Relaxed structures: Ru4Rh5

In Ru4Rh5, one Rh atom in 15 (next to 8 Rh and 4 Ru) was replaced by Fe, Ni or Pd. All runs used one cell of 27 atoms, in which the atoms and the lattice relaxed.

Ru4Rh5 (I4/mmm), relaxed in r2SCAN+rVV10:
{"group": "I4/mmm", "cell": {"a": 8.023, "c": 3.779}, "sites": [["Rh", "2a", 0, 0, 0], ["Rh", "8h", 0.1681, 0.1681, 0.5], ["Ru", "8i", 0, 0.3396, 0]]}

Ru4Rh5 (I4/mmm), relaxed in HSE06:
{"group": "I4/mmm", "cell": {"a": 7.996, "c": 3.766}, "sites": [["Rh", "2a", 0, 0, 0], ["Rh", "8h", 0.1685, 0.1685, 0.5], ["Ru", "8i", 0, 0.3409, 0]]}

Ru4Rh5 (I4/mmm), relaxed in HSEsol:
{"group": "I4/mmm", "cell": {"a": 7.939, "c": 3.74}, "sites": [["Rh", "2a", 0, 0, 0], ["Rh", "8h", 0.1685, 0.1685, 0.5], ["Ru", "8i", 0, 0.3405, 0]]}

Fe substituting for Rh (next to 8 Rh and 4 Ru) in Ru4Rh5 (I4/mmm), 1 in 15, spin-polarized, relaxed in r2SCAN:
{"group": "I4/mmm", "cell": {"a": 8.048, "c": 11.347}, "sites": [["Fe", "2a", 0, 0, 0], ["Rh", "4e", 0, 0, 0.3321], ["Rh", "8h", 0.1685, 0.1685, 0.5], ["Rh", "16m", 0.1676, 0.1676, 0.1657], ["Ru", "8i", 0, 0.3409, 0], ["Ru", "16n", 0, 0.3397, 0.3332]]}

Fe substituting for Rh (next to 8 Rh and 4 Ru) in Ru4Rh5 (I4/mmm), 1 in 15, spin-polarized, relaxed in PBEsol:
{"group": "I4/mmm", "cell": {"a": 7.997, "c": 11.288}, "sites": [["Fe", "2a", 0, 0, 0], ["Rh", "4e", 0, 0, 0.3326], ["Rh", "8h", 0.1683, 0.1683, 0.5], ["Rh", "16m", 0.1671, 0.1671, 0.1654], ["Ru", "8i", 0, 0.3388, 0], ["Ru", "16n", 0, 0.3391, 0.3332]]}

Fe substituting for Rh (next to 8 Rh and 4 Ru) in Ru4Rh5 (I4/mmm), 1 in 15, spin-polarized, relaxed in r2SCAN+rVV10:
{"group": "I4/mmm", "cell": {"a": 8.023, "c": 11.313}, "sites": [["Fe", "2a", 0, 0, 0], ["Rh", "4e", 0, 0, 0.3322], ["Rh", "8h", 0.1685, 0.1685, 0.5], ["Rh", "16m", 0.1676, 0.1676, 0.1657], ["Ru", "8i", 0, 0.3405, 0], ["Ru", "16n", 0, 0.3395, 0.3332]]}

Ni substituting for Rh (next to 8 Rh and 4 Ru) in Ru4Rh5 (I4/mmm), 1 in 15, relaxed in r2SCAN:
{"group": "I4/mmm", "cell": {"a": 8.032, "c": 11.337}, "sites": [["Ni", "2a", 0, 0, 0], ["Rh", "4e", 0, 0, 0.3324], ["Rh", "8h", 0.1683, 0.1683, 0.5], ["Rh", "16m", 0.1676, 0.1676, 0.166], ["Ru", "8i", 0, 0.3405, 0], ["Ru", "16n", 0, 0.3398, 0.3334]]}

Ni substituting for Rh (next to 8 Rh and 4 Ru) in Ru4Rh5 (I4/mmm), 1 in 15, relaxed in PBEsol:
{"group": "I4/mmm", "cell": {"a": 7.993, "c": 11.285}, "sites": [["Ni", "2a", 0, 0, 0], ["Rh", "4e", 0, 0, 0.3324], ["Rh", "8h", 0.1682, 0.1682, 0.5], ["Rh", "16m", 0.1676, 0.1676, 0.1661], ["Ru", "8i", 0, 0.3398, 0], ["Ru", "16n", 0, 0.3392, 0.3334]]}

Ni substituting for Rh (next to 8 Rh and 4 Ru) in Ru4Rh5 (I4/mmm), 1 in 15, relaxed in r2SCAN+rVV10:
{"group": "I4/mmm", "cell": {"a": 8.008, "c": 11.303}, "sites": [["Ni", "2a", 0, 0, 0], ["Rh", "4e", 0, 0, 0.3324], ["Rh", "8h", 0.1682, 0.1682, 0.5], ["Rh", "16m", 0.1676, 0.1676, 0.166], ["Ru", "8i", 0, 0.3402, 0], ["Ru", "16n", 0, 0.3395, 0.3334]]}

Pd substituting for Rh (next to 8 Rh and 4 Ru) in Ru4Rh5 (I4/mmm), 1 in 15, relaxed in r2SCAN:
{"group": "I4/mmm", "cell": {"a": 8.057, "c": 11.379}, "sites": [["Pd", "2a", 0, 0, 0], ["Rh", "4e", 0, 0, 0.3327], ["Rh", "8h", 0.1685, 0.1685, 0.5], ["Rh", "16m", 0.1692, 0.1692, 0.1678], ["Ru", "8i", 0, 0.3424, 0], ["Ru", "16n", 0, 0.3399, 0.3336]]}

Pd substituting for Rh (next to 8 Rh and 4 Ru) in Ru4Rh5 (I4/mmm), 1 in 15, relaxed in PBEsol:
{"group": "I4/mmm", "cell": {"a": 8.016, "c": 11.323}, "sites": [["Pd", "2a", 0, 0, 0], ["Rh", "4e", 0, 0, 0.3327], ["Rh", "8h", 0.1683, 0.1683, 0.5], ["Rh", "16m", 0.169, 0.169, 0.1677], ["Ru", "8i", 0, 0.3417, 0], ["Ru", "16n", 0, 0.3392, 0.3335]]}

Pd substituting for Rh (next to 8 Rh and 4 Ru) in Ru4Rh5 (I4/mmm), 1 in 15, relaxed in r2SCAN+rVV10:
{"group": "I4/mmm", "cell": {"a": 8.032, "c": 11.344}, "sites": [["Pd", "2a", 0, 0, 0], ["Rh", "4e", 0, 0, 0.3327], ["Rh", "8h", 0.1684, 0.1684, 0.5], ["Rh", "16m", 0.1691, 0.1691, 0.1678], ["Ru", "8i", 0, 0.3421, 0], ["Ru", "16n", 0, 0.3396, 0.3336]]}

Pd substituting for Rh (next to 8 Rh and 4 Ru) in Ru4Rh5 (I4/mmm), 1 in 15, relaxed in HSE06:
{"group": "I4/mmm", "cell": {"a": 8.009, "c": 11.303}, "sites": [["Pd", "2a", 0, 0, 0], ["Rh", "4e", 0, 0, 0.3329], ["Rh", "8h", 0.1688, 0.1688, 0.5], ["Rh", "16m", 0.1695, 0.1695, 0.1681], ["Ru", "8i", 0, 0.3433, 0], ["Ru", "16n", 0, 0.341, 0.3338]]}

Pd substituting for Rh (next to 8 Rh and 4 Ru) in Ru4Rh5 (I4/mmm), 1 in 15, relaxed in HSEsol:
{"group": "I4/mmm", "cell": {"a": 7.95, "c": 11.226}, "sites": [["Pd", "2a", 0, 0, 0], ["Rh", "4e", 0, 0, 0.3328], ["Rh", "8h", 0.1687, 0.1687, 0.5], ["Rh", "16m", 0.1695, 0.1695, 0.168], ["Ru", "8i", 0, 0.3429, 0], ["Ru", "16n", 0, 0.3406, 0.3337]]}
